Relaxed structures: CaInP

In CaInP, every Ca atom was replaced by Mg or Ba. Each began in the structure of CaInP, and the atoms and the lattice relaxed within its symmetry.

CaInP (P3m1), relaxed in PBEsol (VASP):
{"group": "P3m1", "cell": {"a": 4.016, "c": 5.405}, "sites": [["Ca", "1b", "1/3", "2/3", 0.0034], ["In", "1c", "2/3", "1/3", 0.4629], ["P", "1a", 0, 0, 0.7086]]}

CaInP (P3m1), relaxed in N12 (VASP):
{"group": "P3m1", "cell": {"a": 3.972, "c": 5.473}, "sites": [["Ca", "1b", "1/3", "2/3", 0.9974], ["In", "1c", "2/3", "1/3", 0.4669], ["P", "1a", 0, 0, 0.7106]]}

MgInP (P3m1), relaxed in PBEsol (VASP):
{"group": "P3m1", "cell": {"a": 3.872, "c": 5.079}, "sites": [["In", "1c", "2/3", "1/3", 0.4473], ["Mg", "1b", "1/3", "2/3", 0.9928], ["P", "1a", 0, 0, 0.7347]]}

MgInP (P3m1), relaxed in N12 (VASP):
{"group": "P3m1", "cell": {"a": 3.817, "c": 5.066}, "sites": [["In", "1c", "2/3", "1/3", 0.4487], ["Mg", "1b", "1/3", "2/3", 0.9898], ["P", "1a", 0, 0, 0.7364]]}

BaInP (P3m1), relaxed in PBEsol (VASP):
{"group": "P3m1", "cell": {"a": 4.286, "c": 5.683}, "sites": [["Ba", "1b", "1/3", "2/3", 0.0158], ["In", "1c", "2/3", "1/3", 0.4748], ["P", "1a", 0, 0, 0.6843]]}

BaInP (P3m1), relaxed in N12 (VASP):
{"group": "P3m1", "cell": {"a": 4.257, "c": 5.801}, "sites": [["Ba", "1b", "1/3", "2/3", 0.0097], ["In", "1c", "2/3", "1/3", 0.48], ["P", "1a", 0, 0, 0.6852]]}
